Relaxed structures: Zn4SnGeSi2N8

In Zn4SnGeSi2N8, every Zn atom was replaced by Mg or Cd. Each began in the structure of Zn4SnGeSi2N8, and the atoms and the lattice relaxed within its symmetry.

Mg4SnGeSi2N8 (P1), relaxed in PBEsol (VASP):
16
Lattice="-0.0031 5.1562 -0.0027 -0.0046 0.0034 -6.6338 -5.4731 0.001 -0.004" pbc="T T T"
N -3.114 2.065 -5.903
Sn -5.091 2.576 -5.797
Mg -3.146 5.114 -5.761
N -5.229 4.634 -5.63
Si -0.418 0.02 -4.086
N -0.403 1.757 -4.128
Mg -2.269 2.541 -4.068
N -2.126 4.658 -3.897
N -4.855 4.644 -2.74
Mg -4.99 2.558 -2.515
Si -3.156 5.144 -2.518
N -3.122 1.741 -2.359
N -2.507 4.435 -1.04
N -0.585 2.05 -0.867
Ge -2.354 2.568 -0.893
Mg -0.486 5.114 -0.93

Cd4SnGeSi2N8 (P1), held on the lattice of Zn4SnGeSi2N8, relaxed in PBEsol (VASP):
16
Lattice="-0.0049 5.1778 0.0022 -0.0094 -0.0028 -6.4191 -5.4269 0.003 -0.0079" pbc="T T T"
N -3.158 2.084 -5.728
Sn -5.058 2.598 -5.643
Cd -3.096 5.129 -5.524
N -5.226 4.567 -5.441
N -0.402 1.689 -4.095
Si -0.394 0.022 -3.986
Cd -2.293 2.629 -3.88
N -2.025 4.736 -3.676
N -4.734 4.747 -2.75
Cd -4.932 2.66 -2.48
Si -3.108 5.162 -2.411
N -3.082 1.651 -2.165
N -2.554 4.35 -1.026
Cd -0.486 5.13 -0.953
N -0.644 2.079 -0.805
Ge -2.349 2.569 -0.829
